Relaxed structures: InAl2NP2

In InAl2NP2, one In atom in 5 was replaced by Ge, Cd or Sn. All runs used one cell of 30 atoms, in which the atoms and the lattice relaxed.

InAl2NP2 (Imm2), relaxed in r2SCAN+rVV10:
{"group": "Imm2", "cell": {"a": 3.762, "b": 11.05, "c": 5.246}, "sites": [["Al", "4d", 0, 0.3553, 0.0278], ["In", "2a", 0, 0, 0.9494], ["N", "2b", 0, 0.5, 0.2135], ["P", "4d", 0, 0.1726, 0.2658]]}

Ge substituting for In in InAl2NP2 (Imm2), 1 in 5, relaxed in r2SCAN:
30
Lattice="-5.6919 -5.5083 -2.5913 5.6919 -5.5083 2.5913 -7.5897 0 5.1837" pbc="T T T"
Al -3.81 -7.093 0.129
Al 0.004 -7.102 0.136
Al -3.81 -3.924 0.129
Al 0.004 -3.915 0.136
N -7.57 -5.508 1.095
N -3.798 -5.508 1.111
N -0.026 -5.508 1.115
P -0.004 -9.233 1.275
P -0.004 -1.783 1.275
P -3.848 -9.126 1.385
P -3.848 -1.89 1.385
In -9.482 -5.508 2.3
In -5.693 -5.508 2.311
In -1.909 -5.508 2.321
In 1.895 -5.508 2.3
Al -1.908 -9.441 2.691
Al -1.908 -1.576 2.691
Al -5.731 -9.412 2.793
Al -5.731 -1.605 2.793
P -9.486 -7.399 3.985
P -5.657 -7.378 4.012
P -1.873 -7.436 3.951
P -9.486 -3.618 3.985
P -5.657 -3.639 4.012
P -1.873 -3.58 3.951
Al -3.732 -7.109 5.361
Al -3.732 -3.907 5.361
N -3.614 -5.508 6.388
N -0.176 -5.508 6.401
Ge -1.896 -5.508 7.456

Ge substituting for In in InAl2NP2 (Imm2), 1 in 5, relaxed in PBEsol:
30
Lattice="-5.6802 -5.5056 -2.5795 5.6802 -5.5056 2.5795 -7.574 0 5.1598" pbc="T T T"
Al -3.804 -7.089 0.131
Al 0.005 -7.096 0.135
Al -3.804 -3.922 0.131
Al 0.005 -3.915 0.135
N -7.557 -5.506 1.101
N -3.79 -5.506 1.119
N -0.026 -5.506 1.123
P -0.004 -9.228 1.265
P -0.004 -1.784 1.265
P -3.844 -9.127 1.372
P -3.844 -1.884 1.372
In -9.467 -5.506 2.284
In -5.684 -5.506 2.296
In -1.905 -5.506 2.31
In 1.897 -5.506 2.279
Al -1.907 -9.438 2.676
Al -1.907 -1.573 2.676
Al -5.719 -9.41 2.783
Al -5.719 -1.602 2.783
P -1.867 -7.434 3.926
P -1.867 -3.577 3.926
P -9.468 -7.393 3.96
P -5.642 -7.37 3.989
P -9.468 -3.619 3.96
P -5.642 -3.641 3.989
Al -3.72 -7.103 5.336
Al -3.72 -3.908 5.336
N -3.589 -5.506 6.37
N -0.192 -5.506 6.385
Ge -1.892 -5.506 7.431

Ge substituting for In in InAl2NP2 (Imm2), 1 in 5, relaxed in r2SCAN+rVV10:
30
Lattice="-5.6792 -5.499 -2.584 5.6792 -5.499 2.584 -7.5724 0 5.1681" pbc="T T T"
Al -3.803 -7.081 0.129
Al 0.005 -7.09 0.137
Al -3.803 -3.918 0.129
Al 0.005 -3.908 0.137
N -7.555 -5.499 1.094
N -3.79 -5.499 1.111
N -0.025 -5.499 1.116
P -0.004 -9.218 1.27
P -0.004 -1.78 1.27
P -3.84 -9.112 1.378
P -3.84 -1.886 1.378
In -9.462 -5.499 2.291
In -5.682 -5.499 2.303
In -1.905 -5.499 2.313
In 1.893 -5.499 2.29
Al -1.904 -9.425 2.682
Al -1.904 -1.573 2.682
Al -5.717 -9.396 2.785
Al -5.717 -1.602 2.785
P -1.868 -7.424 3.938
P -1.868 -3.574 3.938
P -9.465 -7.385 3.971
P -5.643 -7.364 3.999
P -9.465 -3.613 3.971
P -5.643 -3.634 3.999
Al -3.723 -7.097 5.345
Al -3.723 -3.901 5.345
N -3.605 -5.499 6.373
N -0.174 -5.499 6.386
Ge -1.891 -5.499 7.436

Cd substituting for In in InAl2NP2 (Imm2), 1 in 5, spin-polarized, relaxed in r2SCAN:
30
Lattice="-5.5745 -5.5422 -2.6672 5.5745 -5.5422 2.6672 -7.4312 0 5.3315" pbc="T T T"
Al -0.007 -7.156 0.19
Al -3.729 -7.144 0.155
Al -3.729 -3.94 0.155
Al -0.007 -3.929 0.19
N -7.408 -5.542 1.135
N -3.717 -5.542 1.133
N -0.015 -5.542 1.141
P -3.694 -9.155 1.402
P 0.005 -9.17 1.399
P -3.694 -1.929 1.402
P 0.005 -1.915 1.399
In -9.29 -5.542 2.39
In -5.569 -5.542 2.415
In -1.864 -5.542 2.41
In 1.859 -5.542 2.412
Al -5.56 -9.494 2.827
Al -1.831 -9.479 2.833
Al -5.56 -1.59 2.827
Al -1.831 -1.606 2.833
P -9.288 -7.455 4.063
P -5.588 -7.473 4.061
P -1.867 -7.454 4.082
P -9.288 -3.629 4.063
P -5.588 -3.611 4.061
P -1.867 -3.63 4.082
Al -3.739 -7.135 5.508
Al -3.739 -3.949 5.508
N -3.817 -5.542 6.43
N 0.097 -5.542 6.421
Cd -1.858 -5.542 7.715

Cd substituting for In in InAl2NP2 (Imm2), 1 in 5, spin-polarized, relaxed in PBEsol:
30
Lattice="-5.5479 -5.5426 -2.6585 5.5479 -5.5426 2.6585 -7.3953 0 5.3131" pbc="T T T"
Al -0.006 -7.154 0.194
Al -3.714 -7.142 0.152
Al -3.714 -3.943 0.152
Al -0.006 -3.931 0.194
N -7.372 -5.543 1.141
N -3.7 -5.543 1.14
N -0.014 -5.543 1.152
P -3.679 -9.155 1.392
P 0.005 -9.183 1.374
P -3.679 -1.93 1.392
P 0.005 -1.902 1.374
In -9.243 -5.543 2.383
In -5.541 -5.543 2.41
In -1.857 -5.543 2.403
In 1.849 -5.543 2.41
Al -5.537 -9.496 2.82
Al -1.821 -9.482 2.821
Al -5.537 -1.589 2.82
Al -1.821 -1.603 2.821
P -9.241 -7.454 4.043
P -5.56 -7.472 4.042
P -9.241 -3.632 4.043
P -5.56 -3.613 4.042
P -1.858 -7.456 4.059
P -1.858 -3.63 4.059
Al -3.717 -7.135 5.493
Al -3.717 -3.95 5.493
N -3.791 -5.543 6.425
N 0.09 -5.543 6.415
Cd -1.848 -5.543 7.678

Cd substituting for In in InAl2NP2 (Imm2), 1 in 5, spin-polarized, relaxed in r2SCAN+rVV10:
30
Lattice="-5.5576 -5.533 -2.6616 5.5576 -5.533 2.6616 -7.4087 0 5.3204" pbc="T T T"
Al -3.718 -7.131 0.154
Al -0.006 -7.143 0.191
Al -3.718 -3.935 0.154
Al -0.006 -3.923 0.191
N -7.386 -5.533 1.136
N -3.705 -5.533 1.133
N -0.015 -5.533 1.142
P 0.004 -9.157 1.392
P -3.684 -9.14 1.398
P -3.684 -1.926 1.398
P 0.004 -1.909 1.392
In -9.261 -5.533 2.385
In -5.551 -5.533 2.41
In -1.859 -5.533 2.405
In 1.853 -5.533 2.409
Al -5.544 -9.479 2.821
Al -1.826 -9.464 2.827
Al -5.544 -1.587 2.821
Al -1.826 -1.602 2.827
P -5.571 -7.46 4.051
P -9.259 -7.442 4.054
P -1.862 -7.442 4.071
P -9.259 -3.623 4.054
P -5.571 -3.606 4.051
P -1.862 -3.624 4.071
Al -3.727 -7.123 5.498
Al -3.727 -3.943 5.498
N -3.805 -5.533 6.42
N 0.096 -5.533 6.411
Cd -1.852 -5.533 7.694

Cd substituting for In in InAl2NP2 (Imm2), 1 in 5, spin-polarized, relaxed in HSE06:
30
Lattice="-5.5616 -5.5318 -2.6681 5.5616 -5.5318 2.6681 -7.4137 0 5.3324" pbc="T T T"
Al -3.716 -7.128 0.158
Al -0.006 -7.14 0.19
Al -3.716 -3.936 0.158
Al -0.006 -3.924 0.19
N -7.391 -5.532 1.144
N -3.707 -5.532 1.142
N -0.017 -5.532 1.147
P 0.006 -9.153 1.404
P -3.685 -9.141 1.399
P -3.685 -1.923 1.399
P 0.006 -1.911 1.404
In -9.269 -5.532 2.387
In -5.556 -5.532 2.411
In -1.859 -5.532 2.407
In 1.853 -5.532 2.408
Al -5.547 -9.48 2.826
Al -1.829 -9.464 2.836
Al -5.547 -1.584 2.826
Al -1.829 -1.599 2.836
P -5.575 -7.458 4.057
P -9.264 -7.44 4.06
P -1.863 -7.437 4.079
P -9.264 -3.624 4.06
P -5.575 -3.606 4.057
P -1.863 -3.626 4.079
Al -3.731 -7.119 5.509
Al -3.731 -3.944 5.509
N -3.812 -5.532 6.436
N 0.099 -5.532 6.428
Cd -1.855 -5.532 7.709

Sn substituting for In in InAl2NP2 (Imm2), 1 in 5, spin-polarized, relaxed in r2SCAN:
30
Lattice="-5.709 -5.5199 -2.6286 5.709 -5.5199 2.6286 -7.613 0 5.2593" pbc="T T T"
Al -3.792 -7.111 0.148
Al -0.009 -7.121 0.141
Al -3.792 -3.928 0.148
Al -0.009 -3.918 0.141
N -7.582 -5.52 1.122
N -3.803 -5.52 1.13
N -0.036 -5.52 1.12
P 0.004 -9.155 1.412
P -3.802 -9.128 1.398
P -3.802 -1.912 1.398
P 0.004 -1.885 1.412
In -9.456 -5.52 2.365
In -5.698 -5.52 2.359
In -1.916 -5.52 2.367
In 1.845 -5.52 2.361
Al -5.686 -9.436 2.775
Al -1.905 -9.439 2.781
Al -5.686 -1.603 2.775
Al -1.905 -1.601 2.781
P -9.514 -7.425 4.035
P -5.722 -7.427 4.031
P -1.903 -7.419 4.048
P -9.514 -3.614 4.035
P -5.722 -3.613 4.031
P -1.903 -3.621 4.048
Al -3.833 -7.122 5.403
Al -3.833 -3.917 5.403
N -3.922 -5.52 6.379
N 0.119 -5.52 6.378
Sn -1.905 -5.52 7.537

Sn substituting for In in InAl2NP2 (Imm2), 1 in 5, spin-polarized, relaxed in PBEsol:
30
Lattice="-5.7012 -5.5181 -2.6132 5.7012 -5.5181 2.6132 -7.6026 0 5.2283" pbc="T T T"
Al -3.788 -7.107 0.146
Al -0.008 -7.116 0.14
Al -3.788 -3.929 0.146
Al -0.008 -3.921 0.14
N -7.57 -5.518 1.126
N -3.797 -5.518 1.135
N -0.038 -5.518 1.127
P 0.003 -9.156 1.394
P -3.803 -9.129 1.384
P -3.803 -1.907 1.384
P 0.003 -1.881 1.394
In -9.444 -5.518 2.346
In -5.69 -5.518 2.339
In 1.845 -5.518 2.34
In -1.914 -5.518 2.351
Al -5.683 -9.434 2.763
Al -1.906 -9.439 2.761
Al -5.683 -1.603 2.763
Al -1.906 -1.597 2.761
P -9.501 -7.421 4.006
P -5.711 -7.418 4.005
P -1.898 -7.418 4.018
P -9.501 -3.615 4.006
P -5.711 -3.618 4.005
P -1.898 -3.618 4.018
Al -3.821 -7.119 5.372
Al -3.821 -3.917 5.372
N -3.884 -5.518 6.366
N 0.087 -5.518 6.366
Sn -1.902 -5.518 7.486

Sn substituting for In in InAl2NP2 (Imm2), 1 in 5, spin-polarized, relaxed in r2SCAN+rVV10:
30
Lattice="-5.6966 -5.5101 -2.6217 5.6966 -5.5101 2.6217 -7.5962 0 5.2451" pbc="T T T"
Al -3.784 -7.098 0.147
Al -0.009 -7.108 0.141
Al -3.784 -3.922 0.147
Al -0.009 -3.912 0.141
N -7.564 -5.51 1.121
N -3.795 -5.51 1.13
N -0.037 -5.51 1.12
P -3.795 -9.112 1.393
P 0.004 -9.14 1.406
P -3.795 -1.908 1.393
P 0.004 -1.88 1.406
In -9.433 -5.51 2.358
In -5.685 -5.51 2.351
In -1.912 -5.51 2.36
In 1.84 -5.51 2.354
Al -5.674 -9.42 2.769
Al -1.901 -9.423 2.773
Al -5.674 -1.6 2.769
Al -1.901 -1.598 2.773
P -9.493 -7.412 4.023
P -5.71 -7.413 4.019
P -1.898 -7.406 4.036
P -9.493 -3.608 4.023
P -5.71 -3.607 4.019
P -1.898 -3.614 4.036
Al -3.824 -7.109 5.388
Al -3.824 -3.911 5.388
N -3.911 -5.51 6.366
N 0.116 -5.51 6.366
Sn -1.9 -5.51 7.514

Sn substituting for In in InAl2NP2 (Imm2), 1 in 5, spin-polarized, relaxed in HSE06:
30
Lattice="-5.6997 -5.5103 -2.6253 5.6997 -5.5103 2.6253 -7.6004 0 5.2523" pbc="T T T"
Al -3.786 -7.097 0.147
Al -0.009 -7.107 0.142
Al -3.786 -3.924 0.147
Al -0.009 -3.913 0.142
N -7.566 -5.51 1.127
N -3.797 -5.51 1.135
N -0.039 -5.51 1.126
P -3.796 -9.113 1.394
P 0.005 -9.144 1.405
P -3.796 -1.908 1.394
P 0.005 -1.877 1.405
In -9.436 -5.51 2.359
In -5.687 -5.51 2.353
In -1.914 -5.51 2.362
In 1.838 -5.51 2.357
Al -5.676 -9.424 2.774
Al -1.902 -9.424 2.778
Al -5.676 -1.597 2.774
Al -1.902 -1.596 2.778
P -9.498 -7.411 4.027
P -5.713 -7.412 4.023
P -1.9 -7.403 4.041
P -9.498 -3.61 4.027
P -5.713 -3.608 4.023
P -1.9 -3.617 4.041
Al -3.828 -7.106 5.398
Al -3.828 -3.914 5.398
N -3.924 -5.51 6.378
N 0.127 -5.51 6.376
Sn -1.902 -5.51 7.519
